Computed properties of WRuSi4 (C2/m)

This crystal was derived from WMoSi4 (C2/m; itself made from WSi2 by substitution) by replacing Mo by Ru.

We optimised the atoms and lattice with plane-wave LDA in GPAW, keeping the symmetry. For comparison we relaxed it with the machine-learned potential PET-MAD-S 1.6.

Computing times, on virtual CPUs of a shared server
Method | k-points | One run
LDA (GPAW) | 12×12×6 | 2.9 min on 4 CPUs
r2SCAN (VASP) | 12×12×6 | not given
PET-MAD-S 1.6 | n/a | under 1 s on 1 CPU
One run is the wall time to compute the 6-atom cell from scratch, at fixed geometry with those k-points, plus any analysis of its bands, orbitals and charges, which differs between methods.

The density of states is a broadened average over interpolated bands, and can be 20% or more from the value at the Fermi level itself.

Property | Method and value
Formation energy (eV/atom) | LDA gives −0.351, PET-MAD-S 1.6 gives −0.220
Volume per atom (Å³) | LDA gives 12.94, PET-MAD-S 1.6 gives 13.21
Bulk modulus (GPa) | PET-MAD-S 1.6 gives 181
Density of states at E_F (states/eV per atom) | LDA gives 0.34

It has no band gap in LDA, and the states at the Fermi level are mainly Ru d and W d. Local-orbital BLYP in the program SIESTA disagrees on the formation energy, giving 0.070 eV/atom.

At 0 K, PET-MAD-S 1.6 finds it unstable, with imaginary vibration in a supercell of 48 atoms (down to 207i cm⁻¹).

The crystal is monoclinic (C2/m). Its primitive cell in extended XYZ format, in Å:
6
Lattice="-1.5405 -1.6304 -3.8462 -1.5405 1.6304 -3.8462 6.1877 0 -0.0102" pbc="T T T"
Si 3.078 0 -5.134
Si 3.063 0 -2.595
Si 0.044 0 -5.108
Si 0.029 0 -2.568
Ru 3.094 0 -0.005
W 0 0 0